Relaxed structures: TaC

One point defect at a time was put into TaC: C vacancy (site 1 of 2); Ta vacancy (site 1 of 2); C interstitial. The perfect cell has 32 atoms. Its lattice was held, and the atoms relaxed.

A neutral Ta vacancy (site 1 of 2) in TaC (P63mc), 32-atom cell, relaxed in PBEsol (Quantum ESPRESSO):
{"group": "P3m1", "cell": {"a": 6.792, "c": 10.982}, "sites": [["C", "1a", 0, 0, 0.7454], ["C", "1b", "1/3", "2/3", 0.2455], ["C", "1c", "2/3", "1/3", 0.0043], ["C", "1c", "2/3", "1/3", 0.4989], ["C", "3d", 0.1684, 0.3368, 0.5023], ["C", "3d", 0.1742, 0.3484, 0.9986], ["C", "3d", 0.3303, 0.1652, 0.2473], ["C", "3d", 0.5005, 0.0009, 0.7519], ["Ta", "1b", "1/3", "2/3", 0.4328], ["Ta", "1c", "2/3", "1/3", 0.1938], ["Ta", "1c", "2/3", "1/3", 0.6897], ["Ta", "3d", 0.0014, 0.5007, 0.9411], ["Ta", "3d", 0.163, 0.3261, 0.6933], ["Ta", "3d", 0.1665, 0.333, 0.1836], ["Ta", "3d", 0.3314, 0.1657, 0.4359]]}
